Relaxed structures: TaCuAl6

In TaCuAl6, one Cu atom in 4 was replaced by Mn or Zn. All runs used one cell of 32 atoms, in which the atoms and the lattice relaxed.

TaCuAl6 (P4/mmm), relaxed in HSE06:
{"group": "P4/mmm", "cell": {"a": 3.895, "c": 8.172}, "sites": [["Al", "1b", 0, 0, 0.5], ["Al", "1c", 0.5, 0.5, 0], ["Al", "4i", 0, 0.5, 0.2557], ["Cu", "1d", 0.5, 0.5, 0.5], ["Ta", "1a", 0, 0, 0]]}

Mn substituting for Cu in TaCuAl6 (P4/mmm), 1 in 4, relaxed in r2SCAN:
{"group": "I4/mmm", "cell": {"a": 7.739, "c": 16.066}, "sites": [["Al", "4d", 0, 0.5, 0.25], ["Al", "4e", 0, 0, 0.2475], ["Al", "8h", 0.2391, 0.2391, 0.5], ["Al", "16n", 0, 0.2436, 0.3792], ["Al", "16n", 0, 0.2528, 0.1176], ["Cu", "2a", 0, 0, 0], ["Cu", "4c", 0, 0.5, 0], ["Mn", "2b", 0, 0, 0.5], ["Ta", "8f", 0.25, 0.25, 0.25]]}

Mn substituting for Cu in TaCuAl6 (P4/mmm), 1 in 4, relaxed in PBEsol:
{"group": "I4/mmm", "cell": {"a": 7.732, "c": 16.091}, "sites": [["Al", "4d", 0, 0.5, 0.25], ["Al", "4e", 0, 0, 0.2474], ["Al", "8h", 0.2396, 0.2396, 0.5], ["Al", "16n", 0, 0.2437, 0.3788], ["Al", "16n", 0, 0.2529, 0.118], ["Cu", "2a", 0, 0, 0], ["Cu", "4c", 0, 0.5, 0], ["Mn", "2b", 0, 0, 0.5], ["Ta", "8f", 0.25, 0.25, 0.25]]}

Mn substituting for Cu in TaCuAl6 (P4/mmm), 1 in 4, relaxed in HSE06:
{"group": "I4/mmm", "cell": {"a": 7.749, "c": 16.228}, "sites": [["Al", "4d", 0, 0.5, 0.25], ["Al", "4e", 0, 0, 0.2476], ["Al", "8h", 0.237, 0.237, 0.5], ["Al", "16n", 0, 0.2432, 0.3783], ["Al", "16n", 0, 0.2532, 0.1183], ["Cu", "2a", 0, 0, 0], ["Cu", "4c", 0, 0.5, 0], ["Mn", "2b", 0, 0, 0.5], ["Ta", "8f", 0.25, 0.25, 0.25]]}

Zn substituting for Cu in TaCuAl6 (P4/mmm), 1 in 4, relaxed in r2SCAN:
{"group": "I4/mmm", "cell": {"a": 7.778, "c": 16.251}, "sites": [["Al", "4d", 0, 0.5, 0.25], ["Al", "4e", 0, 0, 0.2509], ["Al", "8h", 0.2475, 0.2475, 0], ["Al", "16n", 0, 0.2492, 0.122], ["Al", "16n", 0, 0.2527, 0.3782], ["Cu", "2a", 0, 0, 0], ["Cu", "4c", 0, 0.5, 0], ["Ta", "8f", 0.25, 0.25, 0.25], ["Zn", "2b", 0, 0, 0.5]]}

Zn substituting for Cu in TaCuAl6 (P4/mmm), 1 in 4, relaxed in PBEsol:
{"group": "I4/mmm", "cell": {"a": 7.772, "c": 16.286}, "sites": [["Al", "4d", 0, 0.5, 0.25], ["Al", "4e", 0, 0, 0.251], ["Al", "8h", 0.2472, 0.2472, 0], ["Al", "16n", 0, 0.2491, 0.1224], ["Al", "16n", 0, 0.2528, 0.3778], ["Cu", "2a", 0, 0, 0], ["Cu", "4c", 0, 0.5, 0], ["Ta", "8f", 0.25, 0.25, 0.25], ["Zn", "2b", 0, 0, 0.5]]}

Zn substituting for Cu in TaCuAl6 (P4/mmm), 1 in 4, relaxed in HSE06:
{"group": "I4/mmm", "cell": {"a": 7.793, "c": 16.482}, "sites": [["Al", "4d", 0, 0.5, 0.25], ["Al", "4e", 0, 0, 0.2507], ["Al", "8h", 0.2473, 0.2473, 0], ["Al", "16n", 0, 0.2493, 0.1232], ["Al", "16n", 0, 0.2525, 0.3771], ["Cu", "2a", 0, 0, 0], ["Cu", "4c", 0, 0.5, 0], ["Ta", "8f", 0.25, 0.25, 0.25], ["Zn", "2b", 0, 0, 0.5]]}
